Relaxed structures: NiAl2O4

In NiAl2O4, one Al atom in 8 was replaced by Sc, Rh or Hf. All runs used one cell of 28 atoms, in which the atoms and the lattice relaxed.

NiAl2O4 (I41/amd), spin-polarized, relaxed in N12 (VASP):
{"group": "I4_1/amd", "origin": 2, "cell": {"a": 5.664, "c": 8.022}, "sites": [["Al", "8c", 0, 0, 0], ["Ni", "4b", 0, 0.25, 0.375], ["O", "16h", 0, 0.0287, 0.7647]]}

Sc substituting for Al in NiAl2O4 (I41/amd), 1 in 8, spin-polarized, relaxed in PBEsol (our DFT code):
{"group": "P2/m", "cell": {"a": 5.831, "b": 5.693, "c": 8.119, "beta": 91.85}, "sites": [["Al", "1b", 0, 0.5, 0], ["Al", "1e", 0.5, 0.5, 0], ["Al", "1g", 0.5, 0, 0.5], ["Al", "4o", 0.2605, 0.2512, 0.2449], ["Ni", "2m", 0.2508, 0, 0.8731], ["Ni", "2n", 0.2391, 0.5, 0.63], ["O", "2m", 0.043, 0, 0.2449], ["O", "2m", 0.477, 0, 0.2623], ["O", "2n", 0.0369, 0.5, 0.2327], ["O", "2n", 0.4801, 0.5, 0.2329], ["O", "4o", 0.2518, 0.2787, 0.01], ["O", "4o", 0.2688, 0.2353, 0.4799], ["Sc", "1c", 0, 0, 0.5]]}

Sc substituting for Al in NiAl2O4 (I41/amd), 1 in 8, spin-polarized, relaxed in N12 (VASP):
{"group": "P2/m", "cell": {"a": 5.823, "b": 5.648, "c": 8.05, "beta": 92.07}, "sites": [["Al", "1b", 0, 0.5, 0], ["Al", "1e", 0.5, 0.5, 0], ["Al", "1g", 0.5, 0, 0.5], ["Al", "4o", 0.262, 0.2513, 0.2447], ["Ni", "2m", 0.25, 0, 0.8717], ["Ni", "2n", 0.2386, 0.5, 0.6304], ["O", "2m", 0.0462, 0, 0.2442], ["O", "2m", 0.475, 0, 0.2626], ["O", "2n", 0.0411, 0.5, 0.2313], ["O", "2n", 0.4791, 0.5, 0.2323], ["O", "4o", 0.2523, 0.2797, 0.0097], ["O", "4o", 0.2697, 0.2338, 0.4796], ["Sc", "1c", 0, 0, 0.5]]}

Sc substituting for Al in NiAl2O4 (I41/amd), 1 in 8, spin-polarized, relaxed in HSE06 (our DFT code):
{"group": "P2/m", "cell": {"a": 5.877, "b": 5.704, "c": 8.114, "beta": 91.89}, "sites": [["Al", "1b", 0, 0.5, 0], ["Al", "1e", 0.5, 0.5, 0], ["Al", "1g", 0.5, 0, 0.5], ["Al", "4o", 0.2594, 0.2509, 0.2446], ["Ni", "2m", 0.251, 0, 0.8735], ["Ni", "2n", 0.2451, 0.5, 0.6299], ["O", "2m", 0.0438, 0, 0.2452], ["O", "2m", 0.4722, 0, 0.2634], ["O", "2n", 0.0388, 0.5, 0.2329], ["O", "2n", 0.4767, 0.5, 0.2329], ["O", "4o", 0.2516, 0.2797, 0.0106], ["O", "4o", 0.2684, 0.2332, 0.4811], ["Sc", "1c", 0, 0, 0.5]]}

Rh substituting for Al in NiAl2O4 (I41/amd), 1 in 8, spin-polarized, relaxed in PBEsol (our DFT code):
{"group": "P2/m", "cell": {"a": 5.802, "b": 5.671, "c": 8.106, "beta": 91.93}, "sites": [["Al", "1b", 0, 0.5, 0], ["Al", "1e", 0.5, 0.5, 0], ["Al", "1g", 0.5, 0, 0.5], ["Al", "4o", 0.2579, 0.2518, 0.2461], ["Ni", "2m", 0.2527, 0, 0.8693], ["Ni", "2n", 0.2331, 0.5, 0.6287], ["O", "2m", 0.0389, 0, 0.2505], ["O", "2m", 0.4733, 0, 0.2646], ["O", "2n", 0.0366, 0.5, 0.2326], ["O", "2n", 0.4796, 0.5, 0.235], ["O", "4o", 0.2504, 0.2766, 0.0111], ["O", "4o", 0.2648, 0.2329, 0.4815], ["Rh", "1c", 0, 0, 0.5]]}

Rh substituting for Al in NiAl2O4 (I41/amd), 1 in 8, spin-polarized, relaxed in N12 (VASP):
{"group": "P2/m", "cell": {"a": 5.788, "b": 5.625, "c": 8.055, "beta": 92.32}, "sites": [["Al", "1b", 0, 0.5, 0], ["Al", "1e", 0.5, 0.5, 0], ["Al", "1g", 0.5, 0, 0.5], ["Al", "4o", 0.2578, 0.2519, 0.2462], ["Ni", "2m", 0.2554, 0, 0.8689], ["Ni", "2n", 0.2336, 0.5, 0.63], ["O", "2m", 0.0404, 0, 0.2494], ["O", "2m", 0.47, 0, 0.2663], ["O", "2n", 0.0394, 0.5, 0.2315], ["O", "2n", 0.4784, 0.5, 0.2343], ["O", "4o", 0.2505, 0.2777, 0.0117], ["O", "4o", 0.2662, 0.2324, 0.481], ["Rh", "1c", 0, 0, 0.5]]}

Rh substituting for Al in NiAl2O4 (I41/amd), 1 in 8, spin-polarized, relaxed in r2SCAN (VASP) (doubtful: the cells may be in different spin or electronic states, so their differences needn't come from the stated change):
{"group": "P2/m", "cell": {"a": 5.836, "b": 5.664, "c": 8.104, "beta": 92.3}, "sites": [["Al", "1b", 0, 0.5, 0], ["Al", "1e", 0.5, 0.5, 0], ["Al", "1g", 0.5, 0, 0.5], ["Al", "4o", 0.2582, 0.2512, 0.2457], ["Ni", "2m", 0.2544, 0, 0.868], ["Ni", "2n", 0.2342, 0.5, 0.63], ["O", "2m", 0.0421, 0, 0.2485], ["O", "2m", 0.4716, 0, 0.2654], ["O", "2n", 0.0388, 0.5, 0.2324], ["O", "2n", 0.4788, 0.5, 0.2347], ["O", "4o", 0.2502, 0.2775, 0.0113], ["O", "4o", 0.267, 0.233, 0.481], ["Rh", "1c", 0, 0, 0.5]]}

Rh substituting for Al in NiAl2O4 (I41/amd), 1 in 8, spin-polarized, relaxed in HSE06 (our DFT code):
{"group": "P2/m", "cell": {"a": 5.834, "b": 5.678, "c": 8.106, "beta": 92.02}, "sites": [["Al", "1b", 0, 0.5, 0], ["Al", "1e", 0.5, 0.5, 0], ["Al", "1g", 0.5, 0, 0.5], ["Al", "4o", 0.2575, 0.2509, 0.2461], ["Ni", "2m", 0.2527, 0, 0.8701], ["Ni", "2n", 0.2383, 0.5, 0.629], ["O", "2m", 0.0413, 0, 0.2506], ["O", "2m", 0.4712, 0, 0.2651], ["O", "2n", 0.0384, 0.5, 0.2324], ["O", "2n", 0.4778, 0.5, 0.2346], ["O", "4o", 0.2504, 0.2779, 0.0115], ["O", "4o", 0.265, 0.231, 0.4814], ["Rh", "1c", 0, 0, 0.5]]}

Hf substituting for Al in NiAl2O4 (I41/amd), 1 in 8, spin-polarized, relaxed in PBEsol (our DFT code):
{"group": "P2/m", "cell": {"a": 5.901, "b": 5.689, "c": 8.115, "beta": 92.51}, "sites": [["Al", "1b", 0, 0.5, 0], ["Al", "1e", 0.5, 0.5, 0], ["Al", "1g", 0.5, 0, 0.5], ["Al", "4o", 0.2648, 0.2528, 0.242], ["Hf", "1c", 0, 0, 0.5], ["Ni", "2m", 0.2558, 0, 0.8687], ["Ni", "2n", 0.2284, 0.5, 0.6387], ["O", "2m", 0.0448, 0, 0.2455], ["O", "2m", 0.4729, 0, 0.2647], ["O", "2n", 0.0445, 0.5, 0.2324], ["O", "2n", 0.4803, 0.5, 0.2336], ["O", "4o", 0.2517, 0.279, 0.0089], ["O", "4o", 0.2681, 0.2339, 0.4814]]}

Hf substituting for Al in NiAl2O4 (I41/amd), 1 in 8, spin-polarized, relaxed in N12 (VASP):
{"group": "P2/m", "cell": {"a": 5.885, "b": 5.646, "c": 8.055, "beta": 92.58}, "sites": [["Al", "1b", 0, 0.5, 0], ["Al", "1e", 0.5, 0.5, 0], ["Al", "1g", 0.5, 0, 0.5], ["Al", "4o", 0.2631, 0.2527, 0.2416], ["Hf", "1c", 0, 0, 0.5], ["Ni", "2m", 0.2574, 0, 0.8688], ["Ni", "2n", 0.2331, 0.5, 0.6392], ["O", "2m", 0.0434, 0, 0.2468], ["O", "2m", 0.4674, 0, 0.2662], ["O", "2n", 0.0464, 0.5, 0.2316], ["O", "2n", 0.477, 0.5, 0.2328], ["O", "4o", 0.2514, 0.2799, 0.0093], ["O", "4o", 0.2667, 0.2319, 0.4822]]}

Hf substituting for Al in NiAl2O4 (I41/amd), 1 in 8, spin-polarized, relaxed in HSE06 (our DFT code):
{"group": "P2/m", "cell": {"a": 5.936, "b": 5.703, "c": 8.128, "beta": 92.19}, "sites": [["Al", "1b", 0, 0.5, 0], ["Al", "1e", 0.5, 0.5, 0], ["Al", "1g", 0.5, 0, 0.5], ["Al", "4o", 0.2635, 0.2533, 0.2412], ["Hf", "1c", 0, 0, 0.5], ["Ni", "2m", 0.2534, 0, 0.8697], ["Ni", "2n", 0.239, 0.5, 0.6388], ["O", "2m", 0.0452, 0, 0.2454], ["O", "2m", 0.4697, 0, 0.2644], ["O", "2n", 0.0461, 0.5, 0.2311], ["O", "2n", 0.4752, 0.5, 0.2315], ["O", "4o", 0.2519, 0.279, 0.0088], ["O", "4o", 0.2673, 0.231, 0.481]]}
